Hf2Au3Li (P4mm)

Hf2Au3Li was modelled from Hf2Au3Cu (P4mm) by replacing Cu by Li.

How was it computed?
Our DFT code relaxed the cell in r2SCAN, with our DFT code's soft PAW datasets, plane waves to 500 eV, Gaussian smearing of 0.1 eV. A copy was also relaxed with PBEsol (our DFT code).

Computing times, on virtual CPUs of a shared AMD EPYC server
Method | k-points | One run
r2SCAN (our DFT code) | 10×10×4 | 98 s on 1 CPU
PBEsol (our DFT code) | 10×10×4 | 58 s on 1 CPU
r2SCAN+D3(BJ) (our DFT code) | 10×10×4 | 53 s on 1 CPU
OFR2 (VASP) | 10×10×4 | not given
HSE06 (our DFT code) | 8×8×3 | 55 s on 4 CPUs
One run is the wall time to compute the 6-atom cell from scratch, at fixed geometry with those k-points, plus any analysis of its bands, orbitals and charges, which differs between methods.

The plasma energy is the unscreened one, from the bands' slopes on the Fermi surface, which was sampled on a fine grid of its own, and not on the k-mesh. It is not the plasmon's energy, which is shifted by transitions between bands. Among metals that have been measured, Drude fits to optical data mostly come within 10% of such values for simple and noble metals. They are up to about 40% lower for transition metals and their compounds, and lower still for strongly correlated ones. The mean over directions is a root mean square, and can be far from the value in any one direction: here the values in the basal plane and along c differ by a factor of up to 1.6. Spin-orbit coupling can matter with Au and Hf: in tests on metals with 5d elements, it lowered the plasma energy by 5% typically and 17% at most. The product ρλ of resistivity and mean free path follows from the Fermi surface alone, which was sampled on a fine grid of its own, and not on the k-mesh. It assumes one mean free path λ for all electrons, and gives neither ρ nor λ by itself. The smaller it is, the less resistivity a thin film's or wire's surfaces add. As a guide to real films it is rough: among metals that have been measured, fits to resistivity against thickness match it for some, and are larger for most, at times tenfold. The mean over directions is a harmonic one, and can be far from the value in any one direction: here the values in the basal plane and along c differ by a factor of up to 2.0. Spin-orbit coupling can matter with Au and Hf: in tests on W and Pt, it raised ρλ by 10 to 25%.

Where are the atoms?
{"space_group": "P4mm (No. 99)", "abc_angstrom": [3.522, 3.522, 8.687], "angles": [90, 90, 90], "sites": [["Li", "1a", 0, 0, 0.3201], ["Hf", "1a", 0, 0, 0.9957], ["Hf", "1b", 0.5, 0.5, 0.4981], ["Au", "1a", 0, 0, 0.6536], ["Au", "1b", 0.5, 0.5, 0.1781], ["Au", "1b", 0.5, 0.5, 0.8335]]}

What does the calculation predict?
Formation energy (eV/atom): r2SCAN gives −0.434, PBEsol gives −0.438
Volume per atom (Å³): r2SCAN gives 17.95, PBEsol gives 17.58
Drude plasma energy (mean over directions), in eV: r2SCAN gives 3.09, PBEsol gives 2.89
Resistivity times mean free path, ρλ (mean over directions), in 10⁻¹⁶ Ω m²: r2SCAN gives 26.3, PBEsol gives 25.4

It has no band gap in r2SCAN, and the states at the Fermi level are mainly Hf d. It has none in HSE06 either.

What is known of its stability?
At 0 K, PBEsol finds an imaginary vibration in a supercell of 192 atoms, which may only come from too few k-points.